WZrTe4 (R3m)

WZrTe4 was modelled from WMoS4 (R3m; itself made from MoS2 by substitution) by replacing S by Te, then replacing Mo by Zr.

Our DFT code relaxed the cell in r2SCAN+rVV10, with our DFT code's soft PAW datasets, plane waves to 500 eV, Gaussian smearing of 0.1 eV. That geometry also served for TM (VASP). A copy was also relaxed with rVV10 (our DFT code).

Computing times, on virtual CPUs of a shared AMD EPYC server
Method | k-points | One run
r2SCAN+rVV10 (our DFT code) | 12×12×12 | 2.8 min on 2 CPUs
r2SCAN+rVV10 (VASP) | 12×12×12 | not given
rVV10 (our DFT code) | 12×12×12 | 3.6 min on 1 CPU
TM (VASP) | 12×12×12 | not given
r2SCAN (our DFT code) | 12×12×12 | 3.2 min on 1 CPU
HSEsol (our DFT code) | 7×7×7 | 54 s on 8 CPUs
HSE06 (our DFT code) | 7×7×7 | 56 s on 8 CPUs
One run is the wall time to compute the 6-atom cell from scratch, at fixed geometry with those k-points, plus any analysis of its bands, orbitals and charges, which differs between methods.

TM is Tao and Mo's meta-GGA, which comes from an expansion of the density matrix. The density of states is a broadened average over interpolated bands, and can be 20% or more from the value at the Fermi level itself.

data_WZrTe4
_symmetry_space_group_name_H-M 'R3m'
_symmetry_Int_Tables_number 160
_cell_length_a 3.729
_cell_length_b 3.729
_cell_length_c 41.915
_cell_angle_alpha 90
_cell_angle_beta 90
_cell_angle_gamma 120
loop_
_atom_site_label
_atom_site_fract_x
_atom_site_fract_y
_atom_site_fract_z
Te1 0 0 0.7116
Te2 0 0 0.6207
Te3 0 0 0.2082
Te4 0 0 0.1258
Zr1 0 0 0.9994
W1 0 0 0.5003

Method | Formation energy (eV/atom) | Volume per atom (Å³) | Density of states at E_F (states/eV per atom)
r2SCAN+rVV10 | −0.453 | 28.04 | 0.23
rVV10 | −0.307 | 28.78 | 0.31
TM | n/a | n/a | 0.30

It has no band gap in r2SCAN+rVV10, and the states at the Fermi level are mainly Zr d and Te p.